Relaxed structures: Zr2NTe

Biaxial strain was applied to Zr2NTe in the (100) plane. Positive strain is tensile. Indices refer to the conventional cell of the ordered crystal (Pmm2). The atoms and the rest of the lattice relaxed, so that the only stress is the imposed one.

Zr2NTe (Pmm2), relaxed in PBE (VASP):
{"group": "Pmm2", "cell": {"a": 3.284, "b": 3.434, "c": 6.555}, "sites": [["N", "1d", 0.5, 0.5, 0.5004], ["Te", "1c", 0.5, 0, 0.9846], ["Zr", "1a", 0, 0, 0.6096], ["Zr", "1b", 0, 0.5, 0.2389]]}

Zr2NTe (Pmm2), -3% biaxial strain in the (100) plane, relaxed in PBE (VASP):
{"group": "Pmm2", "cell": {"a": 3.321, "b": 3.331, "c": 6.359}, "sites": [["N", "1d", 0.5, 0.5, 0.5019], ["Te", "1c", 0.5, 0, 0.9826], ["Zr", "1a", 0, 0, 0.6133], ["Zr", "1b", 0, 0.5, 0.2355]]}

Zr2NTe (Pmm2), -1.5% biaxial strain in the (100) plane, relaxed in PBE (VASP):
{"group": "Pmm2", "cell": {"a": 3.301, "b": 3.382, "c": 6.457}, "sites": [["N", "1d", 0.5, 0.5, 0.5013], ["Te", "1c", 0.5, 0, 0.9834], ["Zr", "1a", 0, 0, 0.6115], ["Zr", "1b", 0, 0.5, 0.2371]]}

Zr2NTe (Pmm2), +1.5% biaxial strain in the (100) plane, relaxed in PBE (VASP):
{"group": "Pmm2", "cell": {"a": 3.268, "b": 3.485, "c": 6.654}, "sites": [["N", "1d", 0.5, 0.5, 0.4991], ["Te", "1c", 0.5, 0, 0.986], ["Zr", "1a", 0, 0, 0.6075], ["Zr", "1b", 0, 0.5, 0.2408]]}

Zr2NTe (Pmm2), +3% biaxial strain in the (100) plane, relaxed in PBE (VASP):
{"group": "Pmm2", "cell": {"a": 3.229, "b": 3.537, "c": 6.752}, "sites": [["N", "1d", 0.5, 0.5, 0.4977], ["Te", "1c", 0.5, 0, 0.9868], ["Zr", "1a", 0, 0, 0.6042], ["Zr", "1b", 0, 0.5, 0.2446]]}

Zr2NTe (Pmm2), +3% biaxial strain in the (100) plane, other dimensions held, relaxed in PBE (VASP):
{"group": "Pmm2", "cell": {"a": 3.284, "b": 3.537, "c": 6.752}, "sites": [["N", "1d", 0.5, 0.5, 0.4965], ["Te", "1c", 0.5, 0, 0.9883], ["Zr", "1a", 0, 0, 0.6052], ["Zr", "1b", 0, 0.5, 0.2432]]}
